Magnetic moments of Zr3V2HgPb3 (P63/mcm)

The starting structure is that of Zr5InPb3 (P63/mcm), with the Zr on one of its sites replaced by V, and In replaced by Hg.

VASP relaxed the atoms and the lattice in PBE, with PBE PAW potentials (V_pv, Zr_sv, Hg, Pb_d), a 520 eV cutoff, Gaussian smearing of 0.1 eV and 4×4×5 k-points along the computed cell's own vectors. The spins are collinear and spin–orbit coupling is left out, so no moment has an orbital part. An atom's moment is the part within a sphere round it, so the atoms' moments needn't add up to the cell's. In a test, such moments on V to Ni lay typically 0.2 to 0.4 μB from measured ordered moments. In a test, a search of spin orders like the one below ended with antiparallel spins for three in four known antiferromagnets, and with parallel ones for seven in eight ferromagnets.

Computing times, on virtual CPUs of a shared server
Method | k-points | Work | Runs | Total CPU time
PBE (VASP) | 4×4×5 | 1 cell of 18 atoms, relaxed | 6 | 3.3 h
A total includes any relaxation, mostly from another method's geometry, and further runs for band edges, spin states, other properties or references, whose cells and meshes can differ.

The PBE formation energy is against the pure elements, each relaxed by the same method, and has no fitted corrections. In a test on known compounds, such values lay typically 0.05 eV per atom from measured enthalpies, and over 0.18 in one case of ten.

The crystal is hexagonal (P63/mcm). Its 18-atom cell in fractional coordinates:
a, b, c = 8.707, 8.707, 5.847 Å; α, β, γ = 90°, 90°, 120°
V 0.3333 0.6667 0.5
V 0.6667 0.3333 0.5
V 0.6667 0.3333 0
V 0.3333 0.6667 0
Zr 0.716 0 0.25
Zr 0 0.716 0.25
Zr 0.284 0.284 0.25
Zr 0.284 0 0.75
Zr 0 0.284 0.75
Zr 0.716 0.716 0.75
Hg 0 0 0.5
Hg 0 0 0
Pb 0.3836 0 0.25
Pb 0 0.3836 0.25
Pb 0.6164 0.6164 0.25
Pb 0.6164 0 0.75
Pb 0 0.6164 0.75
Pb 0.3836 0.3836 0.75

Spin moments in μB, in the same order of atoms:
PBE: 0.77 −0.77 0.77 −0.77 0.00 0.00 0.00 0.00 0.00 0.00 0.00 0.00 0.00 0.00 0.00 0.00 0.00 0.00

Property | Method and value
Net spin moment of the 18-atom cell | PBE gives 0.00 μB
Formation energy | PBE gives 0.066 eV/atom
Volume | PBE gives 21.33 Å³ per atom

In PBE the state given has antiparallel spins that cancel, and no gap or one of under 0.1 eV. Its spins started with sizes of 2.5 μB on V. The crystal was first relaxed from a start with parallel spins, and two other patterns of signs were then tried at that geometry. The lower lay 2 meV per atom of V below the first state, so it was relaxed in its turn and is the one given. The first had no atom with a moment of 0.1 μB or more, with a net moment of 0.00 μB for this cell. So small a difference leaves the true order open. The relaxation kept the symmetry of the atoms and their starting spins. Any distortions of under 0.02 Å were then averaged out.

As the formation energy is positive, the crystal is unstable against its elements in this method.